Relaxed structures: Pt3ZnO6

One point defect at a time was put into Pt3ZnO6: O vacancy (4-fold site); Pt vacancy (4-fold site); H interstitial. The perfect cell has 30 atoms. Its lattice was held, and the atoms relaxed.

Pt3ZnO6 (Cmmm), relaxed in r2SCAN (VASP):
{"group": "Cmmm", "cell": {"a": 7.125, "b": 9.959, "c": 3.183}, "sites": [["O", "4j", 0, 0.3511, 0.5], ["O", "8p", 0.2113, 0.1276, 0], ["Pt", "2a", 0, 0, 0], ["Pt", "4f", 0.25, 0.25, 0.5], ["Zn", "2b", 0, 0.5, 0]]}

A neutral O vacancy (4-fold site) in Pt3ZnO6 (Cmmm), 30-atom cell, relaxed in r2SCAN (VASP):
{"group": "C2", "cell": {"a": 9.555, "b": 9.959, "c": 7.803, "beta": 114.14}, "sites": [["O", "2b", 0, 0.4744, 0.5], ["O", "4c", 0.071, 0.4585, 0.8601], ["O", "4c", 0.0751, 0.2074, 0.8481], ["O", "4c", 0.0992, 0.7026, 0.807], ["O", "4c", 0.1002, 0.9581, 0.8003], ["O", "4c", 0.1621, 0.986, 0.1571], ["O", "4c", 0.1622, 0.6855, 0.1657], ["O", "4c", 0.2361, 0.9602, 0.5273], ["O", "4c", 0.2457, 0.7065, 0.5159], ["Pt", "2a", 0, 0.3286, 0], ["Pt", "4c", 0.073, 0.0827, 0.3508], ["Pt", "4c", 0.0838, 0.5817, 0.332], ["Pt", "4c", 0.1738, 0.8273, 0.6665], ["Pt", "4c", 0.2492, 0.5823, 0.0055], ["Zn", "2a", 0, 0.8396, 0], ["Zn", "4c", 0.1814, 0.3479, 0.6818]]}

A neutral O vacancy (4-fold site) in Pt3ZnO6 (Cmmm), 30-atom cell, relaxed in PBEsol (Quantum ESPRESSO):
{"group": "C2", "cell": {"a": 9.507, "b": 9.908, "c": 7.762, "beta": 114.1}, "sites": [["O", "2b", 0, 0.4755, 0.5], ["O", "4c", 0.0711, 0.4583, 0.8598], ["O", "4c", 0.0749, 0.2073, 0.8487], ["O", "4c", 0.099, 0.703, 0.8074], ["O", "4c", 0.0998, 0.9583, 0.8006], ["O", "4c", 0.1624, 0.9864, 0.1577], ["O", "4c", 0.163, 0.6848, 0.1663], ["O", "4c", 0.2359, 0.9603, 0.5274], ["O", "4c", 0.2452, 0.7066, 0.5165], ["Pt", "2a", 0, 0.3287, 0], ["Pt", "4c", 0.0733, 0.0829, 0.3503], ["Pt", "4c", 0.0838, 0.5817, 0.3322], ["Pt", "4c", 0.1737, 0.8276, 0.667], ["Pt", "4c", 0.2492, 0.5822, 0.0052], ["Zn", "2a", 0, 0.8394, 0], ["Zn", "4c", 0.181, 0.3467, 0.6805]]}

A neutral Pt vacancy (4-fold site) in Pt3ZnO6 (Cmmm), 30-atom cell, spin-polarized, relaxed in r2SCAN (VASP):
{"group": "C2/m", "cell": {"a": 9.555, "b": 9.959, "c": 7.803, "beta": 114.14}, "sites": [["O", "4h", 0, 0.1477, 0.5], ["O", "8j", 0.0662, 0.133, 0.8646], ["O", "8j", 0.1002, 0.3717, 0.8046], ["O", "8j", 0.1658, 0.3535, 0.1648], ["O", "8j", 0.2357, 0.3666, 0.5368], ["Pt", "4e", 0.25, 0.25, 0], ["Pt", "4i", 0.1703, 0.5, 0.6676], ["Pt", "8j", 0.0816, 0.2507, 0.331], ["Zn", "2b", 0, 0.5, 0], ["Zn", "4i", 0.1443, 0, 0.7048]]}

A neutral Pt vacancy (4-fold site) in Pt3ZnO6 (Cmmm), 30-atom cell, spin-polarized, relaxed in PBEsol (Quantum ESPRESSO) (doubtful):
{"group": "C2/m", "cell": {"a": 9.507, "b": 9.908, "c": 7.762, "beta": 114.1}, "sites": [["O", "4h", 0, 0.1483, 0.5], ["O", "8j", 0.0669, 0.1333, 0.8655], ["O", "8j", 0.099, 0.3719, 0.8053], ["O", "8j", 0.1662, 0.3526, 0.1653], ["O", "8j", 0.2357, 0.3679, 0.5332], ["Pt", "4e", 0.25, 0.25, 0], ["Pt", "4i", 0.1671, 0.5, 0.6653], ["Pt", "8j", 0.0821, 0.2503, 0.3308], ["Zn", "2b", 0, 0.5, 0], ["Zn", "4i", 0.147, 0, 0.6998]]}

A neutral H interstitial in Pt3ZnO6 (Cmmm), 30-atom cell, spin-polarized, relaxed in r2SCAN (VASP):
{"group": "C2/m", "cell": {"a": 9.555, "b": 9.959, "c": 7.803, "beta": 114.14}, "sites": [["H", "2a", 0, 0, 0], ["O", "4g", 0, 0.3504, 0], ["O", "8j", 0.071, 0.3727, 0.3593], ["O", "8j", 0.0986, 0.1271, 0.3106], ["O", "8j", 0.1665, 0.1488, 0.667], ["O", "8j", 0.2398, 0.1279, 0.0277], ["Pt", "2d", 0, 0.5, 0.5], ["Pt", "4f", 0.25, 0.25, 0.5], ["Pt", "4i", 0.1753, 0, 0.1749], ["Pt", "8j", 0.0823, 0.2492, 0.8331], ["Zn", "2c", 0, 0, 0.5], ["Zn", "4i", 0.1664, 0.5, 0.1669]]}

A neutral H interstitial in Pt3ZnO6 (Cmmm), 30-atom cell, spin-polarized, relaxed in PBEsol (Quantum ESPRESSO):
{"group": "C2/m", "cell": {"a": 9.507, "b": 9.908, "c": 7.762, "beta": 114.1}, "sites": [["H", "2a", 0, 0, 0], ["O", "4g", 0, 0.3498, 0], ["O", "8j", 0.0709, 0.3729, 0.359], ["O", "8j", 0.0985, 0.127, 0.3111], ["O", "8j", 0.1665, 0.1491, 0.667], ["O", "8j", 0.2402, 0.1278, 0.0276], ["Pt", "2d", 0, 0.5, 0.5], ["Pt", "4f", 0.25, 0.25, 0.5], ["Pt", "4i", 0.1762, 0, 0.1758], ["Pt", "8j", 0.0823, 0.2491, 0.8332], ["Zn", "2c", 0, 0, 0.5], ["Zn", "4i", 0.1663, 0.5, 0.1668]]}
